Trigonal La2AgAu from first principles

La2AgAu was derived from La2PtAu (R-3m) by replacing Pt by Ag.

We optimised the atoms and lattice with plane-wave r2SCAN in our DFT code, keeping the symmetry. For comparison we relaxed it with the hybrid HSE06 (our DFT code).

Computing times, on virtual CPUs of a shared AMD EPYC server
Method | k-points | One run
r2SCAN (our DFT code) | 11×11×11 | 65 s on 1 CPU
r2SCAN (VASP) | 11×11×11 | not given
r2SCAN+SOC (our DFT code) | 11×11×11 | 75 s on 2 CPUs
HSE06 (our DFT code) | 9×9×9 | 49 s on 8 CPUs
One run is the wall time to compute the 4-atom cell from scratch, at fixed geometry with those k-points, plus any analysis of its bands, orbitals and charges, which differs between methods.

A machine-learned potential finds that this structure, once disturbed, distorts and gains at least 160 meV per atom. The plasma energy is the unscreened one, from the bands' slopes on the Fermi surface, which was sampled on a fine grid of its own, and not on the k-mesh. It is not the plasmon's energy, which is shifted by transitions between bands. Among metals that have been measured, Drude fits to optical data mostly come within 10% of such values for simple and noble metals. They are up to about 40% lower for transition metals and their compounds, and lower still for strongly correlated ones. The mean over directions is a root mean square. Spin-orbit coupling can matter with Au: in tests on metals with 5d elements, it lowered the plasma energy by 5% typically and 17% at most. The product ρλ of resistivity and mean free path follows from the Fermi surface alone, which was sampled on a fine grid of its own, and not on the k-mesh. It assumes one mean free path λ for all electrons, and gives neither ρ nor λ by itself. The smaller it is, the less resistivity a thin film's or wire's surfaces add. As a guide to real films it is rough: among metals that have been measured, fits to resistivity against thickness match it for some, and are larger for most, at times tenfold. The mean over directions is a harmonic one, and can be far from the value in any one direction: here the values in the basal plane and along c differ by a factor of up to 1.6. Spin-orbit coupling can matter with Au: in tests on W and Pt, it raised ρλ by 10 to 25%. HSE06 tends to make a metal's bands too wide and its moments too large, so a GGA is often nearer to measurement.

data_La2AgAu
_symmetry_space_group_name_H-M 'R-3m'
_symmetry_Int_Tables_number 166
_cell_length_a 4.212
_cell_length_b 4.212
_cell_length_c 23.906
_cell_angle_alpha 90
_cell_angle_beta 90
_cell_angle_gamma 120
loop_
_atom_site_label
_atom_site_fract_x
_atom_site_fract_y
_atom_site_fract_z
La1 0 0 0.2461
Ag1 0 0 0
Au1 0 0 0.5

Property | r2SCAN | HSE06
Formation energy (eV/atom) | −0.425 | −0.370
Volume per atom (Å³) | 30.60 | 31.18
Drude plasma energy (mean over directions), in eV | 4.09 | n/a
Resistivity times mean free path, ρλ (mean over directions), in 10⁻¹⁶ Ω m² | 13.3 | n/a

It has no band gap in r2SCAN. It has none in HSE06 either. OFR2 in the program VASP has no result, as it failed a test of convergence. The machine-learned potential PET-OMat-S has no result, as its relaxation didn't settle in 90 steps.

At 0 K, PBEsol in our DFT code finds almost no stiffness against one strain, though local-orbital WC in the program SIESTA finds no imaginary vibration at the zone centre.